Relaxed structures: Cs4SSe

In Cs4SSe, a fraction x of the Se atoms was replaced by Te. Every composition used one cell of 12 atoms with 2 of these sites, and the atoms and the lattice relaxed.

Cs4SSe (R-3m), relaxed in r2SCAN (VASP):
{"group": "R-3m", "cell": {"a": 5.874, "c": 28.803}, "sites": [["Cs", "6c", 0, 0, 0.1272], ["Cs", "6c", 0, 0, 0.3774], ["S", "3b", 0, 0, 0.5], ["Se", "3a", 0, 0, 0]]}

Cs4SSe (started in R-3m), relaxed in mBEEF (VASP):
{"group": "C2/m", "cell": {"a": 10.268, "b": 5.93, "c": 10.27, "beta": 109.47}, "sites": [["Cs", "4i", 0.1227, 0.5, 0.868], ["Cs", "4i", 0.1272, 0, 0.3815], ["S", "2d", 0, 0.5, 0.5], ["Se", "2a", 0, 0, 0]]}

Cs8S2TeSe (C2/m), relaxed in PBEsol (VASP) (doubtful: it relaxed to a cell whose proportions differ from the given one's by over 8%):
{"group": "C2/m", "cell": {"a": 19.459, "b": 5.849, "c": 10.155, "beta": 99.86}, "sites": [["Cs", "4i", 0.0684, 0, 0.6788], ["Cs", "4i", 0.0708, 0.5, 0.2017], ["Cs", "4i", 0.1911, 0.5, 0.5645], ["Cs", "4i", 0.1964, 0, 0.0655], ["S", "4i", 0.2485, 0, 0.7465], ["Se", "2d", 0, 0.5, 0.5], ["Te", "2a", 0, 0, 0]]}

Cs8S2TeSe (C2/m), relaxed in mBEEF (VASP):
{"group": "C2/m", "cell": {"a": 19.961, "b": 6.016, "c": 10.437, "beta": 99.9}, "sites": [["Cs", "4i", 0.0683, 0, 0.6789], ["Cs", "4i", 0.0702, 0.5, 0.2014], ["Cs", "4i", 0.1912, 0.5, 0.5646], ["Cs", "4i", 0.1962, 0, 0.0653], ["S", "4i", 0.2487, 0, 0.7463], ["Se", "2d", 0, 0.5, 0.5], ["Te", "2a", 0, 0, 0]]}
